Relaxed structures: Ge3Si

In Ge3Si, every Si atom was replaced by C or Sn. Each began in the structure of Ge3Si, and the atoms and the lattice relaxed within its symmetry.

Ge3Si (P63mc), relaxed in r2SCAN (VASP):
{"group": "P6_3mc", "cell": {"a": 3.956, "c": 13.007}, "sites": [["Ge", "2a", 0, 0, 0.0954], ["Ge", "2a", 0, 0, 0.407], ["Ge", "2b", "1/3", "2/3", 0.8418], ["Si", "2b", "1/3", "2/3", 0.6558]]}

Ge3C (P63mc), relaxed in r2SCAN (VASP):
{"group": "P6_3mc", "cell": {"a": 3.611, "c": 12.156}, "sites": [["C", "2b", "1/3", "2/3", 0.6579], ["Ge", "2a", 0, 0, 0.1096], ["Ge", "2a", 0, 0, 0.4092], ["Ge", "2b", "1/3", "2/3", 0.8233]]}

Ge3C (P63mc), relaxed in PBE (Quantum ESPRESSO):
{"group": "P6_3mc", "cell": {"a": 3.642, "c": 12.311}, "sites": [["C", "2b", "1/3", "2/3", 0.6577], ["Ge", "2a", 0, 0, 0.1106], ["Ge", "2a", 0, 0, 0.4097], ["Ge", "2b", "1/3", "2/3", 0.822]]}
